Relaxed structures: ScAl2N3

In ScAl2N3, one N atom in 18 (next to 1 Al and 4 Sc) was replaced by C, O or S. All runs used one cell of 36 atoms, in which the atoms and the lattice relaxed.

ScAl2N3 (P-3m1), relaxed in PBE (Quantum ESPRESSO):
{"group": "P-3m1", "cell": {"a": 3.505, "c": 12.679}, "sites": [["Al", "2d", "1/3", "2/3", 0.4215], ["Al", "2d", "1/3", "2/3", 0.7375], ["N", "2d", "1/3", "2/3", 0.2649], ["N", "2d", "1/3", "2/3", 0.5791], ["N", "2d", "1/3", "2/3", 0.9068], ["Sc", "2d", "1/3", "2/3", 0.0926]]}

C substituting for N (next to 1 Al and 4 Sc) in ScAl2N3 (P-3m1), 1 in 18, spin-polarized, relaxed in PBE (Quantum ESPRESSO):
{"group": "P31m", "cell": {"a": 6.09, "c": 12.698}, "sites": [["Al", "1a", 0, 0, 0.2618], ["Al", "1a", 0, 0, 0.5782], ["Al", "2b", "1/3", "2/3", 0.2644], ["Al", "2b", "1/3", "2/3", 0.5787], ["Al", "3c", 0, 0.3327, 0.7374], ["Al", "3c", 0, 0.3336, 0.422], ["C", "1a", 0, 0, 0.0923], ["N", "1a", 0, 0, 0.42], ["N", "1a", 0, 0, 0.7344], ["N", "2b", "1/3", "2/3", 0.0924], ["N", "2b", "1/3", "2/3", 0.4221], ["N", "2b", "1/3", "2/3", 0.7345], ["N", "3c", 0, 0.3327, 0.5791], ["N", "3c", 0, 0.3345, 0.9052], ["N", "3c", 0, 0.3388, 0.266], ["Sc", "1a", 0, 0, 0.9073], ["Sc", "2b", "1/3", "2/3", 0.9061], ["Sc", "3c", 0, 0.3394, 0.0934]]}

O substituting for N (next to 1 Al and 4 Sc) in ScAl2N3 (P-3m1), 1 in 18, spin-polarized, relaxed in PBE (Quantum ESPRESSO):
{"group": "P31m", "cell": {"a": 6.05, "c": 12.746}, "sites": [["Al", "1a", 0, 0, 0.2724], ["Al", "1a", 0, 0, 0.5793], ["Al", "2b", "1/3", "2/3", 0.2609], ["Al", "2b", "1/3", "2/3", 0.5792], ["Al", "3c", 0, 0.3355, 0.738], ["Al", "3c", 0, 0.3356, 0.4221], ["N", "1a", 0, 0, 0.4242], ["N", "1a", 0, 0, 0.7339], ["N", "2b", "1/3", "2/3", 0.0994], ["N", "2b", "1/3", "2/3", 0.4196], ["N", "2b", "1/3", "2/3", 0.7349], ["N", "3c", 0, 0.3256, 0.2642], ["N", "3c", 0, 0.3326, 0.9042], ["N", "3c", 0, 0.3352, 0.5788], ["O", "1a", 0, 0, 0.0925], ["Sc", "1a", 0, 0, 0.9032], ["Sc", "2b", "1/3", "2/3", 0.9084], ["Sc", "3c", 0, 0.3337, 0.0892]]}

S substituting for N (next to 1 Al and 4 Sc) in ScAl2N3 (P-3m1), 1 in 18, spin-polarized, relaxed in PBE (Quantum ESPRESSO):
{"group": "P31m", "cell": {"a": 6.153, "c": 12.863}, "sites": [["Al", "1a", 0, 0, 0.422], ["Al", "1a", 0, 0, 0.7223], ["Al", "2b", "1/3", "2/3", 0.4221], ["Al", "2b", "1/3", "2/3", 0.7321], ["Al", "3c", 0, 0.6628, 0.5759], ["Al", "3c", 0, 0.6652, 0.2663], ["N", "1a", 0, 0, 0.2693], ["N", "1a", 0, 0, 0.5734], ["N", "2b", "1/3", "2/3", 0.2687], ["N", "2b", "1/3", "2/3", 0.5758], ["N", "2b", "1/3", "2/3", 0.8928], ["N", "3c", 0, 0.6641, 0.1006], ["N", "3c", 0, 0.6654, 0.4209], ["N", "3c", 0, 0.6673, 0.7301], ["S", "1a", 0, 0, 0.9077], ["Sc", "1a", 0, 0, 0.1031], ["Sc", "2b", "1/3", "2/3", 0.1019], ["Sc", "3c", 0, 0.6271, 0.9114]]}
